Relaxed structures: InGaO3

In InGaO3, one Ga atom in 6 was replaced by Zn, Ge or Sn. All runs used one cell of 30 atoms, in which the atoms and the lattice relaxed.

Zn substituting for Ga in InGaO3 (C2/m), 1 in 6, spin-polarized, relaxed in PBE:
30
Lattice="-1.3914 3.2836 5.9143 -5.245 1.642 -6.0689 -6.6362 -4.9255 -0.1544" pbc="T T T"
O -5.786 0.074 -4.513
In -10.262 -1.642 -4.325
O -8.177 -1.644 -3.512
O -10.413 0.009 -2.804
O -3.776 1.632 -2.638
In -8.255 -0.013 -2.055
In -8.258 -3.272 -2.046
O -6.072 -0.005 -1.655
O -6.076 3.29 -1.639
Ga -11.795 0.002 -1.52
Ga -5.147 -1.648 -1.376
Ga -5.168 1.649 -1.364
O -8.588 1.639 -0.79
O -8.606 -1.645 -0.707
O -1.948 0.005 -0.586
O -11.299 0.011 0.26
O -4.66 -1.654 0.405
O -4.687 1.644 0.418
Ga -8.108 -1.664 1.068
Zn -8.121 1.641 1.065
Ga -1.472 0.019 1.202
O -7.184 -3.287 1.348
O -7.166 -0.073 1.383
In -5.018 -0.007 1.723
In -5.03 3.291 1.728
O -9.519 -1.648 2.337
O -2.885 0.009 2.461
O -5.155 1.645 3.256
In -2.995 1.642 4.01
O -7.461 0.001 4.232

Ge substituting for Ga in InGaO3 (C2/m), 1 in 6, relaxed in PBE:
30
Lattice="-1.3763 3.2724 5.95 -5.2716 1.6388 -6.1259 -6.6476 -4.9106 -0.1732" pbc="T T T"
O -5.862 -0.075 -4.636
In -10.358 -1.636 -4.393
O -8.104 -1.638 -3.699
O -10.404 -0.003 -2.838
O -3.755 1.644 -2.672
In -8.252 -3.289 -2.064
In -8.247 0.003 -2.086
O -6.089 0.01 -1.687
O -6.087 3.264 -1.668
Ga -11.822 -0.002 -1.554
Ga -5.175 -1.633 -1.378
Ga -5.152 1.636 -1.374
O -8.604 -1.625 -0.781
O -8.633 1.644 -0.69
O -1.968 -0.021 -0.576
O -11.364 -0.003 0.244
O -4.725 -1.63 0.424
O -4.659 1.633 0.418
Ga -8.142 -1.637 1.012
Ge -8.136 1.638 1.025
Ga -1.493 -0.001 1.206
O -7.234 -3.272 1.322
O -7.239 0.076 1.293
In -5.004 3.268 1.744
In -5.015 0.006 1.752
O -9.504 -1.62 2.322
O -2.856 -0.012 2.529
O -5.131 1.635 3.294
In -2.962 1.647 4.029
O -7.459 -0.001 4.247

Sn substituting for Ga in InGaO3 (C2/m), 1 in 6, relaxed in PBE:
30
Lattice="-1.4016 3.304 5.991 -5.258 1.6528 -6.1415 -6.6593 -4.9563 -0.1498" pbc="T T T"
O -5.768 0.123 -4.604
In -10.37 -1.653 -4.366
O -8.192 -1.67 -3.563
O -10.431 -0.007 -2.817
O -3.772 1.655 -2.66
In -8.273 -0.019 -2.071
In -8.279 -3.311 -2.012
O -6.1 -0.016 -1.657
O -6.091 3.312 -1.662
Ga -11.83 0.01 -1.511
Ga -5.15 -1.656 -1.354
Ga -5.187 1.647 -1.386
O -8.652 1.67 -0.825
O -8.658 -1.647 -0.723
O -1.984 -0.021 -0.596
O -11.333 0.026 0.288
O -4.661 -1.677 0.444
O -4.81 1.652 0.443
Ga -8.165 -1.696 1.057
Sn -8.083 1.653 1.077
Ga -1.51 0.044 1.193
O -7.251 -3.306 1.356
O -7.164 -0.119 1.379
In -4.996 -0.023 1.772
In -4.999 3.331 1.767
O -9.54 -1.633 2.368
O -2.879 -0.003 2.506
O -5.174 1.658 3.303
In -2.986 1.679 4.014
O -7.494 0.008 4.335
